Relaxed structures: WMoSe3Te

One point defect at a time was put into WMoSe3Te: Se vacancy (site 6 of 6); Mo vacancy (next to 3 Se and 3 Te). The perfect cell has 36 atoms. Its lattice was held, and the atoms relaxed.

WMoSe3Te (P3m1), relaxed in r2SCAN+D3(BJ) (VASP):
{"group": "P3m1", "cell": {"a": 3.357, "c": 26.639}, "sites": [["Mo", "1a", 0, 0, 0.6252], ["Mo", "1b", "1/3", "2/3", 0.8667], ["Se", "1a", 0, 0, 0.4444], ["Se", "1a", 0, 0, 0.8057], ["Se", "1b", "1/3", "2/3", 0.0631], ["Se", "1b", "1/3", "2/3", 0.1867], ["Se", "1b", "1/3", "2/3", 0.5637], ["Se", "1b", "1/3", "2/3", 0.6868], ["Te", "1a", 0, 0, 0.3125], ["Te", "1a", 0, 0, 0.9371], ["W", "1a", 0, 0, 0.1249], ["W", "1b", "1/3", "2/3", 0.3831]]}

WMoSe3Te (P3m1), relaxed in PBE+D3(BJ) (GPAW):
{"group": "P3m1", "cell": {"a": 3.328, "c": 25.972}, "sites": [["Mo", "1a", 0, 0, 0.3748], ["Mo", "1b", "1/3", "2/3", 0.1325], ["Se", "1a", 0, 0, 0.1958], ["Se", "1a", 0, 0, 0.5539], ["Se", "1b", "1/3", "2/3", 0.311], ["Se", "1b", "1/3", "2/3", 0.4385], ["Se", "1b", "1/3", "2/3", 0.8109], ["Se", "1b", "1/3", "2/3", 0.9393], ["Te", "1a", 0, 0, 0.0597], ["Te", "1a", 0, 0, 0.6909], ["W", "1a", 0, 0, 0.8751], ["W", "1b", "1/3", "2/3", 0.6176]]}

A neutral Se vacancy (site 6 of 6) in WMoSe3Te (P3m1), 36-atom cell, relaxed in r2SCAN+D3(BJ) (VASP):
{"group": "P31m", "cell": {"a": 5.814, "c": 26.639}, "sites": [["Mo", "1a", 0, 0, 0.3755], ["Mo", "2b", "1/3", "2/3", 0.3757], ["Mo", "3c", 0, 0.6667, 0.1336], ["Se", "1a", 0, 0, 0.1947], ["Se", "2b", "1/3", "2/3", 0.1947], ["Se", "2b", "1/3", "2/3", 0.5556], ["Se", "3c", 0, 0.6663, 0.8133], ["Se", "3c", 0, 0.6665, 0.3141], ["Se", "3c", 0, 0.6668, 0.9369], ["Se", "3c", 0, 0.6673, 0.4372], ["Te", "1a", 0, 0, 0.0632], ["Te", "1a", 0, 0, 0.69], ["Te", "2b", "1/3", "2/3", 0.0632], ["Te", "2b", "1/3", "2/3", 0.6835], ["W", "1a", 0, 0, 0.875], ["W", "2b", "1/3", "2/3", 0.8751], ["W", "3c", 0, 0.6908, 0.6157]]}

A neutral Se vacancy (site 6 of 6) in WMoSe3Te (P3m1), 36-atom cell, relaxed in PBE+D3(BJ) (GPAW):
{"group": "P31m", "cell": {"a": 5.764, "c": 25.972}, "sites": [["Mo", "1a", 0, 0, 0.3753], ["Mo", "2b", "1/3", "2/3", 0.3754], ["Mo", "3c", 0, 0.6667, 0.1329], ["Se", "1a", 0, 0, 0.1961], ["Se", "2b", "1/3", "2/3", 0.1961], ["Se", "2b", "1/3", "2/3", 0.5542], ["Se", "3c", 0, 0.6661, 0.8108], ["Se", "3c", 0, 0.6665, 0.3116], ["Se", "3c", 0, 0.6668, 0.9393], ["Se", "3c", 0, 0.6674, 0.4392], ["Te", "1a", 0, 0, 0.0601], ["Te", "1a", 0, 0, 0.6935], ["Te", "2b", "1/3", "2/3", 0.0601], ["Te", "2b", "1/3", "2/3", 0.687], ["W", "1a", 0, 0, 0.875], ["W", "2b", "1/3", "2/3", 0.8751], ["W", "3c", 0, 0.6894, 0.6165]]}

A neutral Mo vacancy (next to 3 Se and 3 Te) in WMoSe3Te (P3m1), 36-atom cell, spin-polarized, relaxed in r2SCAN+D3(BJ) (VASP):
{"group": "P31m", "cell": {"a": 5.814, "c": 26.639}, "sites": [["Mo", "2b", "1/3", "2/3", 0.1401], ["Mo", "3c", 0, 0.3338, 0.3736], ["Se", "1a", 0, 0, 0.3125], ["Se", "1a", 0, 0, 0.4352], ["Se", "1a", 0, 0, 0.8125], ["Se", "1a", 0, 0, 0.936], ["Se", "2b", "1/3", "2/3", 0.312], ["Se", "2b", "1/3", "2/3", 0.4353], ["Se", "2b", "1/3", "2/3", 0.8124], ["Se", "2b", "1/3", "2/3", 0.936], ["Se", "3c", 0, 0.3331, 0.196], ["Se", "3c", 0, 0.3333, 0.5545], ["Te", "3c", 0, 0.3262, 0.0659], ["Te", "3c", 0, 0.3333, 0.6865], ["W", "1a", 0, 0, 0.6158], ["W", "2b", "1/3", "2/3", 0.6158], ["W", "3c", 0, 0.3337, 0.8742]]}

A neutral Mo vacancy (next to 3 Se and 3 Te) in WMoSe3Te (P3m1), 36-atom cell, spin-polarized, relaxed in PBE+D3(BJ) (GPAW):
{"group": "P31m", "cell": {"a": 5.764, "c": 25.972}, "sites": [["Mo", "2b", "1/3", "2/3", 0.1396], ["Mo", "3c", 0, 0.3343, 0.3738], ["Se", "1a", 0, 0, 0.3107], ["Se", "1a", 0, 0, 0.4375], ["Se", "1a", 0, 0, 0.8099], ["Se", "1a", 0, 0, 0.9382], ["Se", "2b", "1/3", "2/3", 0.3098], ["Se", "2b", "1/3", "2/3", 0.4377], ["Se", "2b", "1/3", "2/3", 0.8098], ["Se", "2b", "1/3", "2/3", 0.9384], ["Se", "3c", 0, 0.3228, 0.1972], ["Se", "3c", 0, 0.3333, 0.5527], ["Te", "3c", 0, 0.3233, 0.0633], ["Te", "3c", 0, 0.3333, 0.6897], ["W", "1a", 0, 0, 0.6163], ["W", "2b", "1/3", "2/3", 0.6163], ["W", "3c", 0, 0.334, 0.874]]}
